Relaxed structures: Sn3GeO8

Hydrostatic pressure was applied to Sn3GeO8. The atoms and the lattice relaxed at each pressure.

Sn3GeO8 (P-4m2), at 2.5 GPa, relaxed in r2SCAN:
{"group": "P-4m2", "cell": {"a": 3.916, "c": 9.886}, "sites": [["Ge", "1a", 0, 0, 0], ["O", "2e", 0, 0, 0.1867], ["O", "2f", 0.5, 0.5, 0.2893], ["O", "2g", 0, 0.5, 0.0295], ["O", "2g", 0, 0.5, 0.4491], ["Sn", "1c", 0.5, 0.5, 0.5], ["Sn", "2g", 0, 0.5, 0.2374]]}

Sn3GeO8 (P-4m2), at 2.5 GPa, relaxed in PBEsol:
{"group": "P-4m2", "cell": {"a": 3.928, "c": 9.93}, "sites": [["Ge", "1a", 0, 0, 0], ["O", "2e", 0, 0, 0.1865], ["O", "2f", 0.5, 0.5, 0.2901], ["O", "2g", 0, 0.5, 0.0304], ["O", "2g", 0, 0.5, 0.4484], ["Sn", "1c", 0.5, 0.5, 0.5], ["Sn", "2g", 0, 0.5, 0.2376]]}

Sn3GeO8 (P-4m2), at 5 GPa, relaxed in r2SCAN:
{"group": "P-4m2", "cell": {"a": 3.902, "c": 9.825}, "sites": [["Ge", "1a", 0, 0, 0], ["O", "2e", 0, 0, 0.1874], ["O", "2f", 0.5, 0.5, 0.2886], ["O", "2g", 0, 0.5, 0.0285], ["O", "2g", 0, 0.5, 0.4497], ["Sn", "1c", 0.5, 0.5, 0.5], ["Sn", "2g", 0, 0.5, 0.2373]]}

Sn3GeO8 (P-4m2), at 5 GPa, relaxed in PBEsol:
{"group": "P-4m2", "cell": {"a": 3.912, "c": 9.865}, "sites": [["Ge", "1a", 0, 0, 0], ["O", "2e", 0, 0, 0.1872], ["O", "2f", 0.5, 0.5, 0.2894], ["O", "2g", 0, 0.5, 0.0293], ["O", "2g", 0, 0.5, 0.449], ["Sn", "1c", 0.5, 0.5, 0.5], ["Sn", "2g", 0, 0.5, 0.2376]]}

Sn3GeO8 (P-4m2), at 10 GPa, relaxed in r2SCAN:
{"group": "P-4m2", "cell": {"a": 3.878, "c": 9.702}, "sites": [["Ge", "1a", 0, 0, 0], ["O", "2e", 0, 0, 0.1888], ["O", "2f", 0.5, 0.5, 0.2872], ["O", "2g", 0, 0.5, 0.0264], ["O", "2g", 0, 0.5, 0.451], ["Sn", "1c", 0.5, 0.5, 0.5], ["Sn", "2g", 0, 0.5, 0.2372]]}

Sn3GeO8 (P-4m2), at 10 GPa, relaxed in PBEsol:
{"group": "P-4m2", "cell": {"a": 3.886, "c": 9.734}, "sites": [["Ge", "1a", 0, 0, 0], ["O", "2e", 0, 0, 0.1888], ["O", "2f", 0.5, 0.5, 0.2878], ["O", "2g", 0, 0.5, 0.0271], ["O", "2g", 0, 0.5, 0.4504], ["Sn", "1c", 0.5, 0.5, 0.5], ["Sn", "2g", 0, 0.5, 0.2374]]}

Sn3GeO8 (P-4m2), at 10 GPa, relaxed in r2SCAN+D3(BJ)-ATM:
{"group": "P-4m2", "cell": {"a": 3.873, "c": 9.678}, "sites": [["Ge", "1a", 0, 0, 0], ["O", "2e", 0, 0, 0.1891], ["O", "2f", 0.5, 0.5, 0.2869], ["O", "2g", 0, 0.5, 0.026], ["O", "2g", 0, 0.5, 0.4512], ["Sn", "1c", 0.5, 0.5, 0.5], ["Sn", "2g", 0, 0.5, 0.2372]]}
